Orthorhombic Ba2Pt4Cu5Au from first principles

Ba2Pt4Cu5Au was modelled from BaPt2Au3 (P6/mmm) by replacing 83.3% of the Au by Cu in an ordered pattern.

r2SCAN: meta-GGA DFT, gave the structure
PBEsol: plane-wave DFT, relaxed for itself
PET-OMAD-S: machine-learned potential, relaxed for itself

Computing times, on virtual CPUs of a shared AMD EPYC server
Method | k-points | One run
r2SCAN | 6×6×4 | 2.4 min on 1 CPU
PBEsol | 6×6×4 | 77 s on 1 CPU
r2SCAN+SOC | 6×6×4 | 71 s on 4 CPUs
PET-OMAD-S | n/a | under 1 s on 1 CPU
One run is the wall time to compute the 12-atom cell from scratch, at fixed geometry with those k-points, plus any analysis of its bands, orbitals and charges, which differs between methods.

The density of states is a broadened average over interpolated bands, and can be 20% or more from the value at the Fermi level itself.

Property | r2SCAN | PBEsol | PET-OMAD-S
Formation energy (eV/atom) | −0.351 | −0.288 | −0.264
Volume per atom (Å³) | 18.37 | 17.82 | 17.91
Bulk modulus (GPa) | 112 | 120 | 111
Density of states within 0.4 eV of E_F (states/eV per atom) | 0.37 | 0.43 | n/a
Shear modulus (GPa) | 42 | 46 | 42
Debye temperature from elasticity (K) | 238 | 247 | 237

It has no band gap in r2SCAN.

At 0 K, PBEsol finds no imaginary vibration at the zone centre. Its r2SCAN energy of mixing from BaPt2Au3 and BaPt2Cu3 in the P6/mmm structure is −11 meV/atom.

{"space_group": "Cmmm (No. 65)", "abc_angstrom": [5.423, 9.777, 8.317], "angles": [90, 90, 90], "sites": [["Ba", "4k", 0, 0, 0.2525], ["Pt", "8n", 0, 0.3225, 0.2565], ["Cu", "4f", 0.25, 0.25, 0.5], ["Cu", "4e", 0.25, 0.25, 0], ["Cu", "2c", 0, 0.5, 0.5], ["Au", "2b", 0, 0.5, 0]]}